Relaxed structures: Ir3Ni

One point defect at a time was put into Ir3Ni: Ni vacancy; Ni-on-Ir antisite (next to 10 Ir and 2 Ni). The perfect cell has 32 atoms. Its lattice was held, and the atoms relaxed.

A neutral Ni vacancy in Ir3Ni (Pmmm), 32-atom cell, relaxed in r2SCAN:
{"group": "Fmmm", "cell": {"a": 10.619, "b": 10.786, "c": 14.944}, "sites": [["Ir", "8d", 0.25, 0, 0.25], ["Ir", "8e", 0.25, 0.25, 0], ["Ir", "8f", 0.25, 0.25, 0.25], ["Ir", "8g", 0.248, 0, 0], ["Ir", "32p", 0.1204, 0.1242, 0.1241], ["Ir", "32p", 0.1217, 0.1251, 0.3746], ["Ni", "4b", 0, 0, 0.5], ["Ni", "8c", 0, 0.25, 0.25], ["Ni", "8h", 0, 0.2485, 0], ["Ni", "8i", 0, 0, 0.2495]]}

A neutral Ni vacancy in Ir3Ni (Pmmm), 32-atom cell, relaxed in PBEsol:
{"group": "Fmmm", "cell": {"a": 10.582, "b": 10.74, "c": 14.898}, "sites": [["Ir", "8d", 0.25, 0, 0.25], ["Ir", "8e", 0.25, 0.25, 0], ["Ir", "8f", 0.25, 0.25, 0.25], ["Ir", "8g", 0.2482, 0, 0], ["Ir", "32p", 0.1205, 0.1241, 0.124], ["Ir", "32p", 0.1218, 0.1252, 0.3746], ["Ni", "4b", 0, 0, 0.5], ["Ni", "8c", 0, 0.25, 0.25], ["Ni", "8h", 0, 0.249, 0], ["Ni", "8i", 0, 0, 0.2495]]}

A neutral Ni-on-Ir antisite (next to 10 Ir and 2 Ni) in Ir3Ni (Pmmm), 32-atom cell, relaxed in r2SCAN:
{"group": "Fmmm", "cell": {"a": 10.619, "b": 10.786, "c": 14.944}, "sites": [["Ir", "4a", 0, 0, 0], ["Ir", "8c", 0, 0.25, 0.25], ["Ir", "8h", 0, 0.2483, 0], ["Ir", "8i", 0, 0, 0.251], ["Ir", "32p", 0.1275, 0.1237, 0.3765], ["Ir", "32p", 0.1287, 0.125, 0.1252], ["Ni", "4b", 0, 0, 0.5], ["Ni", "8d", 0.25, 0, 0.25], ["Ni", "8e", 0.25, 0.25, 0], ["Ni", "8f", 0.25, 0.25, 0.25], ["Ni", "8g", 0.2494, 0, 0]]}

A neutral Ni-on-Ir antisite (next to 10 Ir and 2 Ni) in Ir3Ni (Pmmm), 32-atom cell, relaxed in PBEsol:
{"group": "Fmmm", "cell": {"a": 10.582, "b": 10.74, "c": 14.898}, "sites": [["Ir", "4a", 0, 0, 0], ["Ir", "8c", 0, 0.25, 0.25], ["Ir", "8h", 0, 0.2488, 0], ["Ir", "8i", 0, 0, 0.2509], ["Ir", "32p", 0.1275, 0.1237, 0.3764], ["Ir", "32p", 0.1285, 0.125, 0.1251], ["Ni", "4b", 0, 0, 0.5], ["Ni", "8d", 0.25, 0, 0.25], ["Ni", "8e", 0.25, 0.25, 0], ["Ni", "8f", 0.25, 0.25, 0.25], ["Ni", "8g", 0.249, 0, 0]]}
